Li2TlAsCl6 (R-3)

Li2TlAsCl6 was built from Li2TlAsI6 (R-3) by replacing I by Cl.

The geometry is from r2SCAN (our DFT code, 500 eV cutoff) under symmetry constraints. Single-point runs followed with G0W0@HSE06 (VASP). Values from PBEsol (our DFT code) follow a separate relaxation.

Computing times, on virtual CPUs of a shared AMD EPYC server
Method | k-points | One run
r2SCAN (our DFT code) | 5×5×5 | 64 s on 1 CPU
PBEsol (our DFT code) | 5×5×5 | 31 s on 1 CPU
RS-DDH (our DFT code) | 3×3×3 | 64 s on 1 CPU
HSE06 (VASP) | 3×3×3 | not given
G0W0@HSE06 (VASP) | 2×2×2 | not given
evGW0@PBEsol (VASP) | 2×2×2 | not given
One run is the wall time to compute the 10-atom cell from scratch, at fixed geometry with those k-points, plus any analysis of its bands, orbitals and charges, which differs between methods. One run of RS-DDH (our DFT code) leaves out the run for its permittivity. Semilocal runs correct the energies, forces and stresses of HSE06 (VASP) for a coarse k-mesh, and a single run's time leaves them out.

The G0W0@HSE06 gap is rough, as its basis and k-mesh aren't fully converged. Spin-orbit coupling is left out of the properties listed below, though the crystal holds Tl.

The crystal is trigonal (R-3). Its primitive cell in extended XYZ format, in Å:
10
Lattice="0 5.5237 3.1891 0 0 6.3782 7.5969 1.8412 -3.1891" pbc="T T T"
Li 3.886 5.524 3.189
Li 3.711 1.841 3.189
As 3.798 3.682 0
Cl 2.392 1.886 1.037
Cl 5.205 5.479 5.341
Cl 2.392 3.683 4.304
Cl 5.205 3.682 2.074
Cl 2.392 5.478 7.415
Cl 5.205 1.886 -1.037
Tl 0 0 0

As has 6 Cl at 2.51 Å.

At 0 K, r2SCAN finds no imaginary vibration at the zone centre.

Property | r2SCAN | G0W0@HSE06 | PBEsol
Band gap (eV) | 3.17 | 4.81 | 2.77
Formation energy (eV/atom) | −1.366 | n/a | −1.249
Volume per atom (Å³) | 26.76 | n/a | 25.85
Mean static permittivity | n/a | n/a | 18.6
Bulk modulus (GPa) | n/a | n/a | 19
Harmonic-mean electron mass (m_e) | 0.785 | n/a | 0.716

In r2SCAN the gap is indirect; the valence edge is mainly Cl p; the conduction edge is mainly As p and Tl p. The self-consistent evGW0@PBEsol in the program VASP gives a band gap of 4.65 eV.